Relaxed structures: Fe14AlGe

In Fe14AlGe, every Ge atom was replaced by Si, Ga, Sn or Pb. Each began in the structure of Fe14AlGe, and the atoms and the lattice relaxed within its symmetry.

Fe14AlGe (Cmmm), spin-polarized, relaxed in r2SCAN (doubtful):
{"group": "Cmmm", "cell": {"a": 5.955, "b": 8.029, "c": 8.002}, "sites": [["Al", "2c", 0, 0.5, 0.5], ["Fe", "2a", 0, 0, 0], ["Fe", "2b", 0, 0.5, 0], ["Fe", "4e", 0.25, 0.25, 0], ["Fe", "4f", 0.25, 0.25, 0.5], ["Fe", "8n", 0, 0.252, 0.2543], ["Fe", "8o", 0.249, 0, 0.2447], ["Ge", "2d", 0, 0, 0.5]]}

Fe14AlGe (Cmmm), spin-polarized, relaxed in HSE06 (doubtful):
{"group": "Cmmm", "cell": {"a": 6.146, "b": 8.04, "c": 8.188}, "sites": [["Al", "2c", 0, 0.5, 0.5], ["Fe", "2a", 0, 0, 0], ["Fe", "2b", 0, 0.5, 0], ["Fe", "4e", 0.25, 0.25, 0], ["Fe", "4f", 0.25, 0.25, 0.5], ["Fe", "8n", 0, 0.2526, 0.2571], ["Fe", "8o", 0.2488, 0, 0.2445], ["Ge", "2d", 0, 0, 0.5]]}

Fe14AlSi (Cmmm), spin-polarized, relaxed in r2SCAN (doubtful):
{"group": "Cmmm", "cell": {"a": 5.923, "b": 7.979, "c": 7.958}, "sites": [["Al", "2c", 0, 0.5, 0.5], ["Fe", "2a", 0, 0, 0], ["Fe", "2b", 0, 0.5, 0], ["Fe", "4e", 0.25, 0.25, 0], ["Fe", "4f", 0.25, 0.25, 0.5], ["Fe", "8n", 0, 0.2509, 0.2555], ["Fe", "8o", 0.2462, 0, 0.2478], ["Si", "2d", 0, 0, 0.5]]}

Fe14AlSi (Cmmm), spin-polarized, relaxed in HSE06 (doubtful):
{"group": "Cmmm", "cell": {"a": 6.128, "b": 7.992, "c": 8.137}, "sites": [["Al", "2c", 0, 0.5, 0.5], ["Fe", "2a", 0, 0, 0], ["Fe", "2b", 0, 0.5, 0], ["Fe", "4e", 0.25, 0.25, 0], ["Fe", "4f", 0.25, 0.25, 0.5], ["Fe", "8n", 0, 0.2514, 0.2583], ["Fe", "8o", 0.2468, 0, 0.2473], ["Si", "2d", 0, 0, 0.5]]}

Fe14AlGa (Cmmm), spin-polarized, relaxed in r2SCAN:
{"group": "Cmmm", "cell": {"a": 5.95, "b": 8.02, "c": 8.01}, "sites": [["Al", "2c", 0, 0.5, 0.5], ["Fe", "2a", 0, 0, 0], ["Fe", "2b", 0, 0.5, 0], ["Fe", "4e", 0.25, 0.25, 0], ["Fe", "4f", 0.25, 0.25, 0.5], ["Fe", "8n", 0, 0.2518, 0.2545], ["Fe", "8o", 0.249, 0, 0.2443], ["Ga", "2d", 0, 0, 0.5]]}

Fe14AlGa (Cmmm), spin-polarized, relaxed in HSE06 (doubtful):
{"group": "Cmmm", "cell": {"a": 6.147, "b": 8.044, "c": 8.192}, "sites": [["Al", "2c", 0, 0.5, 0.5], ["Fe", "2a", 0, 0, 0], ["Fe", "2b", 0, 0.5, 0], ["Fe", "4e", 0.25, 0.25, 0], ["Fe", "4f", 0.25, 0.25, 0.5], ["Fe", "8n", 0, 0.252, 0.2564], ["Fe", "8o", 0.2491, 0, 0.2442], ["Ga", "2d", 0, 0, 0.5]]}

Fe14AlSn (Cmmm), spin-polarized, relaxed in r2SCAN:
{"group": "Cmmm", "cell": {"a": 6.014, "b": 8.182, "c": 8.083}, "sites": [["Al", "2c", 0, 0.5, 0.5], ["Fe", "2a", 0, 0, 0], ["Fe", "2b", 0, 0.5, 0], ["Fe", "4e", 0.25, 0.25, 0], ["Fe", "4f", 0.25, 0.25, 0.5], ["Fe", "8n", 0, 0.2518, 0.2521], ["Fe", "8o", 0.2433, 0.5, 0.2367], ["Sn", "2d", 0, 0, 0.5]]}

Fe14AlSn (Cmmm), spin-polarized, relaxed in HSE06 (doubtful):
{"group": "Cmmm", "cell": {"a": 6.191, "b": 8.171, "c": 8.309}, "sites": [["Al", "2c", 0, 0.5, 0.5], ["Fe", "2a", 0, 0, 0], ["Fe", "2b", 0, 0.5, 0], ["Fe", "4e", 0.25, 0.25, 0], ["Fe", "4f", 0.25, 0.25, 0.5], ["Fe", "8n", 0, 0.2516, 0.2561], ["Fe", "8o", 0.2446, 0.5, 0.2368], ["Sn", "2d", 0, 0, 0.5]]}

Fe14AlPb (Cmmm), spin-polarized, relaxed in r2SCAN:
{"group": "Cmmm", "cell": {"a": 6.104, "b": 8.256, "c": 8.048}, "sites": [["Al", "2c", 0, 0.5, 0.5], ["Fe", "2a", 0, 0, 0], ["Fe", "2b", 0, 0.5, 0], ["Fe", "4e", 0.25, 0.25, 0], ["Fe", "4f", 0.25, 0.25, 0.5], ["Fe", "8n", 0, 0.254, 0.2495], ["Fe", "8o", 0.2415, 0.5, 0.2328], ["Pb", "2d", 0, 0, 0.5]]}

Fe14AlPb (Cmmm), held on the lattice of Fe14AlGe, spin-polarized, relaxed in PBEsol:
{"group": "Cmmm", "cell": {"a": 5.674, "b": 7.887, "c": 7.918}, "sites": [["Al", "2c", 0, 0.5, 0.5], ["Fe", "2a", 0, 0, 0], ["Fe", "2b", 0, 0.5, 0], ["Fe", "4e", 0.25, 0.25, 0], ["Fe", "4f", 0.25, 0.25, 0.5], ["Fe", "8n", 0, 0.2524, 0.2474], ["Fe", "8o", 0.2431, 0.5, 0.2341], ["Pb", "2d", 0, 0, 0.5]]}

Fe14AlPb (Cmmm), held on the lattice of Fe14AlGe, spin-polarized, relaxed in r2SCAN (doubtful):
{"group": "Cmmm", "cell": {"a": 5.953, "b": 8.03, "c": 8.004}, "sites": [["Al", "2c", 0, 0.5, 0.5], ["Fe", "2a", 0, 0, 0], ["Fe", "2b", 0, 0.5, 0], ["Fe", "4e", 0.25, 0.25, 0], ["Fe", "4f", 0.25, 0.25, 0.5], ["Fe", "8n", 0, 0.2532, 0.2506], ["Fe", "8o", 0.2418, 0.5, 0.2352], ["Pb", "2d", 0, 0, 0.5]]}

Fe14AlPb (Cmmm), held on the lattice of Fe14AlGe, spin-polarized, relaxed in HSE06 (doubtful):
{"group": "Cmmm", "cell": {"a": 6.132, "b": 8.046, "c": 8.203}, "sites": [["Al", "2c", 0, 0.5, 0.5], ["Fe", "2a", 0, 0, 0], ["Fe", "2b", 0, 0.5, 0], ["Fe", "4e", 0.25, 0.25, 0], ["Fe", "4f", 0.25, 0.25, 0.5], ["Fe", "8n", 0, 0.2528, 0.2536], ["Fe", "8o", 0.2424, 0.5, 0.2355], ["Pb", "2d", 0, 0, 0.5]]}
